Relaxed structures: Pd2Se3

One point defect at a time was put into a sheet of Pd2Se3: Pd-on-Se antisite (3-fold site); Pd vacancy; Se-on-Pd antisite. The perfect cell has 20 atoms. Its lattice was held, and the atoms relaxed.

A sheet of Pd2Se3, relaxed in r2SCAN:
20
Lattice="6.0537 5.9421 0 -6.0537 5.9421 0 0 0 16.9371" pbc="T T F"
Se -4.215 7.428 6.558
Se -1.839 7.428 6.558
Se 1.839 7.428 6.558
Se 4.215 7.428 6.558
Se 0 4.457 7.102
Se 0 10.399 7.102
Pd -1.513 2.971 8.469
Pd 1.513 2.971 8.469
Pd -4.54 5.942 8.469
Pd -1.513 5.942 8.469
Pd 1.513 5.942 8.469
Pd 4.54 5.942 8.469
Pd -1.513 8.913 8.469
Pd 1.513 8.913 8.469
Se -3.027 7.428 9.835
Se 3.027 7.428 9.835
Se -1.188 4.457 10.379
Se 1.188 4.457 10.379
Se -1.188 10.399 10.379
Se 1.188 10.399 10.379

A sheet of Pd2Se3, relaxed in PBEsol:
20
Lattice="5.9641 5.8719 0 -5.9641 5.8719 0 0 0 16.9371" pbc="T T F"
Se -4.175 7.34 6.567
Se -1.789 7.34 6.567
Se 1.789 7.34 6.567
Se 4.175 7.34 6.567
Se 0 4.404 7.098
Se 0 10.276 7.098
Pd -1.491 2.936 8.469
Pd 1.491 2.936 8.469
Pd -4.473 5.872 8.469
Pd -1.491 5.872 8.469
Pd 1.491 5.872 8.469
Pd 4.473 5.872 8.469
Pd -1.491 8.808 8.469
Pd 1.491 8.808 8.469
Se -2.982 7.34 9.839
Se 2.982 7.34 9.839
Se -1.193 4.404 10.37
Se 1.193 4.404 10.37
Se -1.193 10.276 10.37
Se 1.193 10.276 10.37

A neutral Pd-on-Se antisite (3-fold site) in a sheet of Pd2Se3, 20-atom cell, relaxed in r2SCAN:
20
Lattice="6.0537 5.9421 0 -6.0537 5.9421 0 0 0 16.9371" pbc="T T F"
Se -3.664 7.428 6.545
Pd -1.281 7.428 6.487
Se 3.932 7.428 6.492
Se 1.479 7.428 6.674
Se -0.042 4.323 7.106
Se -0.042 10.533 7.106
Pd -1.669 2.926 8.41
Pd 1.666 2.945 8.394
Pd -4.388 5.968 8.394
Pd 4.384 5.988 8.41
Pd -1.469 5.857 8.549
Pd 1.369 5.887 8.546
Pd -1.469 8.998 8.549
Pd 1.369 8.969 8.546
Se -2.882 7.428 9.823
Se 2.874 7.428 9.85
Se -1.23 4.31 10.37
Se 1.147 4.296 10.376
Se -1.23 10.546 10.37
Se 1.147 10.559 10.376

A neutral Pd-on-Se antisite (3-fold site) in a sheet of Pd2Se3, 20-atom cell, relaxed in PBEsol:
20
Lattice="5.9641 5.8719 0 -5.9641 5.8719 0 0 0 16.9371" pbc="T T F"
Pd -1.174 7.34 6.44
Se 3.87 7.34 6.483
Se -3.554 7.34 6.57
Se 1.359 7.34 6.74
Se -0.034 4.28 7.104
Se -0.034 10.399 7.104
Pd -1.662 2.899 8.382
Pd 1.648 2.91 8.394
Pd -4.316 5.898 8.394
Pd 4.302 5.909 8.382
Pd -1.437 5.803 8.536
Pd -1.437 8.877 8.536
Pd 1.355 5.805 8.585
Pd 1.355 8.875 8.585
Se -2.842 7.34 9.825
Se 2.85 7.34 9.86
Se -1.257 4.259 10.342
Se -1.257 10.421 10.342
Se 1.134 4.209 10.383
Se 1.134 10.471 10.383

A neutral Pd vacancy in a sheet of Pd2Se3, 20-atom cell, spin-polarized, relaxed in r2SCAN:
19
Lattice="6.0537 5.9421 0 -6.0537 5.9421 0 0 0 16.9371" pbc="T T F"
Se 1.888 7.458 6.532
Se -4.139 7.369 6.582
Se -1.806 7.358 6.569
Se 4.264 7.475 6.576
Se 0.056 4.477 7.08
Se -0.033 10.356 7.125
Pd -1.518 3.117 8.435
Pd 1.557 5.927 8.407
Pd 1.513 2.971 8.469
Pd 4.54 5.942 8.469
Pd -4.584 5.957 8.53
Pd -1.509 8.767 8.502
Pd 1.513 8.913 8.469
Se 3.06 7.47 9.812
Se -3.083 7.407 9.857
Se -1.221 4.526 10.368
Se 1.112 4.515 10.355
Se -1.238 10.351 10.361
Se 1.139 10.368 10.405

A neutral Pd vacancy in a sheet of Pd2Se3, 20-atom cell, spin-polarized, relaxed in PBEsol:
19
Lattice="5.9641 5.8719 0 -5.9641 5.8719 0 0 0 16.9371" pbc="T T F"
Se 1.849 7.375 6.538
Se -1.721 7.193 6.619
Se -4.072 7.279 6.597
Se 4.236 7.394 6.593
Se 0.041 4.452 7.085
Se -0.041 10.225 7.122
Pd -1.508 3.096 8.432
Pd 1.545 5.869 8.411
Pd 1.491 2.936 8.469
Pd -4.527 5.874 8.526
Pd 4.473 5.872 8.469
Pd -1.474 8.648 8.505
Pd 1.491 8.808 8.469
Se 3.023 7.391 9.816
Se -3.023 7.292 9.852
Se 1.09 4.465 10.34
Se -1.261 4.55 10.318
Se -1.254 10.222 10.344
Se 1.133 10.241 10.399

A neutral Se-on-Pd antisite in a sheet of Pd2Se3, 20-atom cell, relaxed in r2SCAN:
20
Lattice="6.0537 5.9421 0 -6.0537 5.9421 0 0 0 16.9371" pbc="T T F"
Se -4.269 7.419 6.548
Se 1.868 7.445 6.539
Se 4.242 7.413 6.539
Se -1.922 7.618 6.468
Se 0.114 4.389 7.022
Se 0.003 10.384 7.119
Pd 1.581 5.919 8.418
Pd -1.439 2.915 8.465
Pd 1.513 2.971 8.469
Se -1.513 5.942 8.469
Pd 4.54 5.942 8.469
Pd -4.607 5.965 8.519
Pd 1.513 8.913 8.469
Pd -1.588 8.969 8.472
Se 3.024 7.442 9.818
Se -3.141 7.496 9.915
Se 1.242 4.465 10.389
Se -1.216 10.413 10.398
Se 1.159 10.381 10.398
Se -1.105 4.266 10.469

A neutral Se-on-Pd antisite in a sheet of Pd2Se3, 20-atom cell, relaxed in PBEsol:
20
Lattice="5.9641 5.8719 0 -5.9641 5.8719 0 0 0 16.9371" pbc="T T F"
Se 4.178 7.309 6.534
Se 1.789 7.354 6.547
Se -1.834 7.555 6.483
Se -4.196 7.332 6.561
Se 0.088 4.295 7.002
Se 0.02 10.288 7.122
Pd -1.449 2.875 8.444
Pd 1.505 5.846 8.416
Pd 1.491 2.936 8.469
Pd -4.487 5.898 8.521
Se -1.491 5.872 8.469
Pd 4.473 5.872 8.469
Pd 1.491 8.808 8.469
Pd -1.533 8.869 8.494
Se 2.962 7.328 9.815
Se -3.07 7.449 9.936
Se 1.214 4.412 10.376
Se -1.196 10.307 10.403
Se 1.193 10.261 10.39
Se -1.148 4.189 10.454
